Computed properties of Sc3Pd2 (P4/mbm)

The starting structure is a calculated one from the Alexandria database (agm003288115).

The geometry is from r2SCAN (VASP, 450 eV cutoff) under symmetry constraints. Single-point runs followed with the hybrid HSE06 (VASP). Values from PBEsol (GPAW) and the machine-learned potential PET-MAD-S 1.6 follow a separate relaxation.

Computing times, on virtual CPUs of a shared Intel Xeon server
Method | k-points | One run
r2SCAN (VASP) | 4×4×8 | not given
r2SCAN (GPAW) | 4×4×8 | 22 min on 8 CPUs
PBEsol (GPAW) | 4×4×8 | 7.4 min on 8 CPUs
r2SCAN+rVV10 (VASP) | 4×4×8 | not given
MS1 (VASP) | 4×4×8 | not given
HSE06 (VASP) | 4×4×8 | not given
HSE12 (VASP) | 4×4×8 | not given
PET-MAD-S 1.6 | n/a | under 1 s on 1 CPU
One run is the wall time to compute the 10-atom cell from scratch, at fixed geometry with those k-points, plus any analysis of its bands, orbitals and charges, which differs between methods. HSE06 (VASP) takes its exact exchange from every second k-point along each axis. HSE12 (VASP) takes its exact exchange from every second k-point along each axis.

HSE06 tends to make a metal's bands too wide and its moments too large, so a GGA is often nearer to measurement. The density of states is a broadened average over interpolated bands, and can be 20% or more from the value at the Fermi level itself.

Property | r2SCAN | HSE06 | PBEsol | PET-MAD-S 1.6
Formation energy (eV/atom) | −0.730 | n/a | −0.697 | −0.728
Volume per atom (Å³) | 19.88 | n/a | 19.23 | 19.71
Bulk modulus (GPa) | n/a | n/a | n/a | 83
Density of states at E_F (states/eV per atom) | 0.90 | 0.52 | 1.06 | n/a

It has no band gap in r2SCAN, and the states at the Fermi level are mainly Sc d. It has none in HSE06 or HSE12 either.

At 0 K, PET-MAD-S 1.6 finds it unstable, with imaginary vibration in a supercell of 20 atoms (down to 27i cm⁻¹).

The crystal is tetragonal (P4/mbm). Its primitive cell in extended XYZ format, in Å:
10
Lattice="7.3169 0 0 0 7.3169 0 0 0 3.714" pbc="T T T"
Sc 0 0 0
Sc 3.658 3.658 0
Sc 1.187 4.845 1.857
Sc 6.13 2.472 1.857
Sc 2.472 1.187 1.857
Sc 4.845 6.13 1.857
Pd 2.656 6.315 0
Pd 4.661 1.002 0
Pd 1.002 2.656 0
Pd 6.315 4.661 0